Crystal record: Sc2TaNbRu4 (P4/mmm)

Sc2TaNbRu4 was built from TiTaRu2 (Fm-3m) by replacing Ti by Sc, then making a 1 + 1 superlattice of Ta and Nb (001) planes.

How was it computed?
We optimised the atoms and lattice with plane-wave PBEsol in our DFT code, keeping the symmetry. We then ran SCAN (GPAW) on the result. For comparison we relaxed it with the machine-learned potential SevenNet-l3i5.

Computing times, on virtual CPUs of a shared Intel Xeon (Granite Rapids) server
Method | k-points | One run
PBEsol (our DFT code) | 9×9×6 | 71 s on 1 CPU
SCAN (GPAW) | 9×9×6 | not given
SevenNet-l3i5 | n/a | under 1 s on 1 CPU
One run is the wall time to compute the 8-atom cell from scratch, at fixed geometry with those k-points, plus any analysis of its bands, orbitals and charges, which differs between methods.

The density of states is a broadened average over interpolated bands, and can be 20% or more from the value at the Fermi level itself.

Where are the atoms?
The crystal is tetragonal (P4/mmm). Its primitive cell in fractional coordinates:
a, b, c = 4.447, 4.447, 6.287 Å; α, β, γ = 90°, 90°, 90°
Sc 0.5 0.5 0
Sc 0 0 0.5
Ru 0 0.5 0.2507
Ru 0.5 0 0.7493
Ru 0.5 0 0.2507
Ru 0 0.5 0.7493
Nb 0 0 0
Ta 0.5 0.5 0.5

What is known of its stability?
At 0 K, PBEsol finds no imaginary vibration at the zone centre.

What does the calculation predict?
Formation energy (eV/atom): PBEsol gives −0.557, SevenNet-l3i5 gives −0.581
Volume per atom (Å³): PBEsol gives 15.54, SevenNet-l3i5 gives 16.20
Bulk modulus (GPa): PBEsol gives 219, SevenNet-l3i5 gives 196
Density of states within 0.4 eV of E_F (states/eV per atom): PBEsol gives 0.26, SCAN gives 0.20
Shear modulus (GPa): PBEsol gives 104, SevenNet-l3i5 gives 51
Debye temperature from elasticity (K): PBEsol gives 424, SevenNet-l3i5 gives 303

It has no band gap in PBEsol.